Relaxed structures: MgPb2SSe2

Films of MgPb2SSe2 with (100) faces were cut to different thicknesses. Each has the bulk's composition, and bare surfaces. Indices refer to the conventional cell of the ordered crystal (Imm2). The in-plane lattice was held at the bulk's, and all atoms relaxed.

The (100) surface of MgPb2SSe2 (Imm2), 4.1 Å film, relaxed in r2SCAN:
12
Lattice="5.957 0 0 0 12.6093 0 0 0 15.0348" pbc="T T F"
Pb 2.979 1.944 6.327
Pb 2.979 6.495 6.292
Se 0 6.464 6.563
S 0 1.941 6.707
Se 0 10.521 7.046
Mg 2.979 10.463 7.473
Mg 0 4.159 7.562
Se 2.979 4.216 7.989
S 2.979 8.246 8.328
Se 2.979 0.159 8.472
Pb 0 0.19 8.743
Pb 0 8.249 8.707

The (100) surface of MgPb2SSe2 (Imm2), 4.1 Å film, relaxed in PBEsol:
12
Lattice="5.8948 0 0 0 12.4403 0 0 0 15.0348" pbc="T T F"
Pb 2.947 1.901 6.322
Pb 2.947 6.421 6.288
Se 0 6.41 6.528
S 0 1.886 6.673
Se 0 10.381 7.059
Mg 0 4.104 7.541
Mg 2.947 10.324 7.494
Se 2.947 4.161 7.976
S 2.947 8.106 8.362
Se 2.947 0.189 8.507
Pb 0 0.201 8.747
Pb 0 8.121 8.713

The (100) surface of MgPb2SSe2 (Imm2), 6.1 Å film, relaxed in r2SCAN:
18
Lattice="5.957 0 0 0 12.6093 0 0 0 17.0697" pbc="T T F"
Se 0 10.458 6.346
Pb 2.979 2.208 6.488
Pb 2.979 6.38 6.463
Se 0 6.017 6.586
S 0 2.278 6.706
Mg 2.979 10.45 6.9
Pb 0 0.104 8.535
Mg 0 4.073 8.535
Se 2.979 4.249 8.535
Pb 0 8.391 8.535
S 2.979 8.549 8.535
Se 2.979 12.538 8.535
Mg 2.979 10.45 10.17
S 0 2.278 10.364
Se 0 6.017 10.484
Pb 2.979 2.208 10.582
Pb 2.979 6.38 10.607
Se 0 10.458 10.724

The (100) surface of MgPb2SSe2 (Imm2), 6.1 Å film, relaxed in PBEsol:
18
Lattice="5.8948 0 0 0 12.4403 0 0 0 17.0697" pbc="T T F"
Se 0 10.321 6.373
Pb 2.947 2.201 6.501
Pb 2.947 6.323 6.452
Se 0 5.936 6.598
S 0 2.221 6.719
Mg 2.947 10.299 6.883
Pb 0 0.076 8.535
Mg 0 4.012 8.535
Se 2.947 4.226 8.535
Pb 0 8.254 8.535
S 2.947 8.397 8.535
Se 2.947 12.394 8.535
Mg 2.947 10.299 10.187
S 0 2.221 10.351
Se 0 5.936 10.472
Pb 2.947 2.201 10.569
Pb 2.947 6.323 10.618
Se 0 10.321 10.697

The (100) surface of MgPb2SSe2 (Imm2), 8.1 Å film, relaxed in r2SCAN:
24
Lattice="5.957 0 0 0 12.6093 0 0 0 19.1045" pbc="T T F"
Pb 2.979 2.247 6.085
Se 0 10.334 6.341
S 0 2.104 6.463
Pb 2.979 6.525 6.659
Se 0 6.095 6.858
Mg 2.979 10.441 6.917
Se 2.979 0.128 7.9
Pb 0 12.599 8.15
Mg 0 3.84 8.157
Se 2.979 4.185 8.188
Pb 0 8.434 8.499
S 2.979 8.724 8.609
S 0 2.419 10.495
Pb 2.979 2.13 10.605
Mg 2.979 10.144 10.948
Se 0 10.489 10.917
Pb 2.979 6.294 10.955
Se 0 6.433 11.205
Mg 0 4.137 12.187
Se 2.979 12.4 12.246
Pb 0 0.221 12.446
S 2.979 8.409 12.642
Se 2.979 4.029 12.763
Pb 0 8.552 13.02

The (100) surface of MgPb2SSe2 (Imm2), 8.1 Å film, relaxed in PBEsol:
24
Lattice="5.8948 0 0 0 12.4403 0 0 0 19.1045" pbc="T T F"
Pb 2.947 2.217 6.206
Se 0 10.21 6.35
S 0 2.093 6.52
Pb 2.947 6.447 6.663
Se 0 6.009 6.818
Mg 2.947 10.293 6.919
Se 2.947 0.103 8.031
Mg 0 3.823 8.227
Pb 0 12.42 8.203
Se 2.947 4.166 8.284
Pb 0 8.306 8.489
S 2.947 8.554 8.6
S 0 2.334 10.504
Pb 2.947 2.086 10.616
Se 0 10.387 10.82
Pb 2.947 6.2 10.902
Mg 2.947 10.043 10.878
Se 0 6.323 11.074
Mg 0 4.073 12.185
Se 2.947 12.229 12.286
Pb 0 0.227 12.441
S 2.947 8.313 12.584
Se 2.947 3.99 12.755
Pb 0 8.437 12.898

The (100) surface of MgPb2SSe2 (Imm2), 10.2 Å film, relaxed in r2SCAN:
30
Lattice="5.957 0 0 0 12.6093 0 0 0 21.1394" pbc="T T F"
Se 0 10.532 6.338
Pb 2.979 2.095 6.473
Pb 2.979 6.415 6.477
Se 0 6.017 6.556
S 0 2.281 6.724
Mg 2.979 10.466 6.965
Pb 0 0.076 8.389
Se 2.979 4.238 8.354
Pb 0 8.381 8.357
Mg 0 4.1 8.48
S 2.979 8.589 8.517
Se 2.979 12.505 8.49
Pb 2.979 2.204 10.57
S 0 2.466 10.57
Se 0 5.991 10.57
Pb 2.979 6.323 10.57
Mg 2.979 10.325 10.57
Se 0 10.442 10.57
S 2.979 8.589 12.622
Se 2.979 12.505 12.649
Mg 0 4.1 12.659
Pb 0 0.076 12.751
Se 2.979 4.238 12.785
Pb 0 8.381 12.782
Mg 2.979 10.466 14.175
S 0 2.281 14.415
Se 0 6.017 14.584
Pb 2.979 2.095 14.666
Pb 2.979 6.415 14.663
Se 0 10.532 14.801

The (100) surface of MgPb2SSe2 (Imm2), 10.2 Å film, relaxed in PBEsol:
30
Lattice="5.8948 0 0 0 12.4403 0 0 0 21.1394" pbc="T T F"
Se 0 10.386 6.367
Pb 2.947 2.06 6.511
Pb 2.947 6.359 6.502
Se 0 5.937 6.564
S 0 2.247 6.727
Mg 2.947 10.316 6.972
Pb 0 0.077 8.42
Se 2.947 4.193 8.373
Pb 0 8.251 8.387
Mg 0 4.042 8.493
S 2.947 8.45 8.547
Se 2.947 12.332 8.542
Pb 2.947 2.187 10.57
S 0 2.401 10.57
Se 0 5.924 10.57
Pb 2.947 6.25 10.57
Mg 2.947 10.223 10.57
Se 0 10.314 10.57
Mg 0 4.042 12.647
S 2.947 8.45 12.592
Se 2.947 12.332 12.597
Pb 0 0.077 12.72
Se 2.947 4.193 12.766
Pb 0 8.251 12.753
Mg 2.947 10.316 14.167
S 0 2.247 14.412
Pb 2.947 2.06 14.628
Se 0 5.937 14.575
Pb 2.947 6.359 14.637
Se 0 10.386 14.772
